Relaxed structures: CaCd2C3N6

The amount of O in CaCd2C3N6 was varied, by putting it in place of one N atom (site 1 of 2) in cells of 36, 24 and 12 atoms. In each cell the atoms and the lattice relaxed.

O substituting for N (site 1 of 2) in CaCd2C3N6 (C2/m), 5.56% O, relaxed in r2SCAN (VASP):
36
Lattice="-3.5942 4.2157 4.9128 -1.8538 5.2205 -4.9128 -7.2362 -4.1778 -4.9801" pbc="T T T"
C -7.27 -0.019 -7.397
C -9.099 3.15 -7.397
C -5.47 3.133 -7.373
N -7.244 -0.037 -6.167
N -9.102 3.182 -6.167
N -5.375 3.188 -6.141
Ca -7.263 2.097 -4.973
Cd -9.001 -1.072 -4.889
Cd -10.877 2.177 -4.889
N -9.125 1.023 -3.761
N -5.437 1.027 -3.767
N -7.277 4.214 -3.767
N -7.241 -2.115 -3.716
N -10.9 4.223 -3.716
O -3.562 4.234 -3.644
C -9.038 1.072 -2.531
C -5.46 1.067 -2.536
C -1.838 1.077 -2.454
C -7.254 4.174 -2.536
C -5.434 7.306 -2.454
C -3.584 4.221 -2.427
N -8.958 1.119 -1.304
N -5.471 1.115 -1.305
N -7.218 4.141 -1.305
N -1.82 1.082 -1.22
N -3.605 4.21 -1.236
N -5.421 7.319 -1.22
Cd -3.722 0.082 -0.157
Cd -7.238 6.172 -0.157
Ca -10.773 0.071 -0.144
Cd -7.232 0.035 -0.04
Ca -5.463 3.137 0.043
Cd -9.034 3.155 -0.04
N -7.297 2.078 1.227
N -3.604 2.064 1.226
N -5.463 5.283 1.226

O substituting for N (site 1 of 2) in CaCd2C3N6 (C2/m), 5.56% O, relaxed in PBEsol (Quantum ESPRESSO):
36
Lattice="-3.5458 4.1822 4.9169 -1.849 5.1618 -4.9169 -7.1441 -4.1246 -5.0053" pbc="T T T"
C -7.193 -0.02 -7.421
C -9.009 3.125 -7.421
C -5.406 3.108 -7.387
N -7.149 -0.023 -6.186
N -8.989 3.164 -6.186
N -5.296 3.172 -6.151
Ca -7.183 2.082 -4.994
Cd -8.895 -1.046 -4.915
Cd -10.748 2.164 -4.915
N -9.027 1.018 -3.781
N -5.376 1.023 -3.792
N -7.197 4.176 -3.792
N -7.17 -2.094 -3.74
N -10.793 4.182 -3.74
O -3.548 4.181 -3.639
C -5.382 1.071 -2.557
C -7.158 4.147 -2.557
C -8.93 1.073 -2.547
C -1.842 1.074 -2.459
C -5.386 7.212 -2.459
C -3.544 4.183 -2.423
N -8.839 1.126 -1.316
N -5.388 1.129 -1.322
N -7.111 4.113 -1.322
N -1.805 1.074 -1.22
N -3.544 4.183 -1.223
N -5.367 7.244 -1.22
Ca -10.635 0.089 -0.163
Cd -3.683 0.09 -0.172
Cd -7.158 6.11 -0.172
Cd -7.144 0.05 -0.056
Cd -8.923 3.132 -0.056
Ca -5.394 3.115 0.037
N -3.568 2.027 1.221
N -7.211 2.066 1.218
N -5.423 5.24 1.221

O substituting for N (site 1 of 2) in CaCd2C3N6 (C2/m), 8.33% O, relaxed in r2SCAN (VASP):
24
Lattice="-5.4062 -3.1212 -0.0575 3.6085 -4.2597 -4.918 1.8847 -5.2549 4.918" pbc="T T T"
O 1.92 -5.235 -3.648
C -0.024 -8.387 -2.52
C -1.782 -5.342 -2.52
C 1.883 -5.256 -2.432
N -0.017 -8.374 -1.287
N -1.768 -5.343 -1.287
N 3.68 -8.407 -1.228
N 1.844 -5.278 -1.24
N 0.053 -2.124 -1.228
Cd 1.768 -9.405 -0.159
Cd -1.768 -3.281 -0.159
Cd -1.714 -9.51 0.033
Ca -0.005 -6.346 0.046
Cd -3.6 -6.244 0.033
N 0.09 -10.576 1.166
N -1.87 -7.422 1.208
N 1.849 -7.43 1.224
N -0.017 -4.198 1.224
N -3.621 -4.149 1.166
C -1.726 -7.34 2.43
C 1.898 -7.4 2.456
C 0.034 -4.171 2.456
N -1.579 -7.255 3.655
Ca -3.456 -8.339 4.755

O substituting for N (site 1 of 2) in CaCd2C3N6 (C2/m), 8.33% O, relaxed in PBEsol (Quantum ESPRESSO):
24
Lattice="-5.3528 -3.0904 -0.0573 3.5731 -4.2178 -4.913 1.8662 -5.2033 4.913" pbc="T T T"
O 1.914 -5.176 -3.63
C -0.019 -8.303 -2.525
C -1.761 -5.286 -2.525
C 1.876 -5.198 -2.415
N -0.015 -8.286 -1.288
N -1.744 -5.291 -1.288
N 3.637 -8.327 -1.219
N 1.832 -5.223 -1.216
N 0.046 -2.108 -1.219
Cd 1.741 -9.31 -0.165
Cd -1.753 -3.259 -0.165
Cd -1.704 -9.413 0.029
Ca -0.006 -6.284 0.044
Cd -3.565 -6.19 0.029
N 0.089 -10.467 1.151
N 1.828 -7.365 1.218
N -1.851 -7.349 1.205
N -0.026 -4.156 1.218
N -3.581 -4.111 1.151
C -1.705 -7.265 2.431
C 1.876 -7.336 2.455
C 0.024 -4.129 2.455
N -1.557 -7.18 3.661
Ca -3.419 -8.255 4.748

O substituting for N (site 1 of 2) in CaCd2C3N6 (C2/m), 16.7% O, relaxed in r2SCAN (VASP):
12
Lattice="1.8505 1.0684 4.9911 0.187 -6.5459 -0.0408 5.5754 -3.4349 0.0408" pbc="T T T"
N 5.751 -7.909 1.253
O 3.858 -4.426 1.346
N 1.788 -1.046 1.253
C 5.779 -7.922 2.487
C 1.792 -1.015 2.487
C 3.873 -4.418 2.563
N 5.787 -7.908 3.724
N 1.807 -1.015 3.724
N 3.907 -4.398 3.757
Cd 5.779 -5.849 4.94
Ca 2.052 -5.469 4.918
Cd 3.586 -2.051 4.94

O substituting for N (site 1 of 2) in CaCd2C3N6 (C2/m), 16.7% O, relaxed in PBEsol (Quantum ESPRESSO):
12
Lattice="1.8447 1.065 4.9917 0.1789 -6.4779 -0.0482 5.5205 -3.3939 0.0482" pbc="T T T"
N 5.68 -7.818 1.242
N 1.769 -1.044 1.242
O 3.834 -4.368 1.371
C 5.717 -7.829 2.48
C 1.778 -1.006 2.48
C 3.854 -4.356 2.585
N 5.734 -7.817 3.722
N 1.796 -0.997 3.722
N 3.891 -4.335 3.787
Cd 5.719 -5.786 4.925
Ca 2.039 -5.404 4.909
Cd 3.548 -2.026 4.925
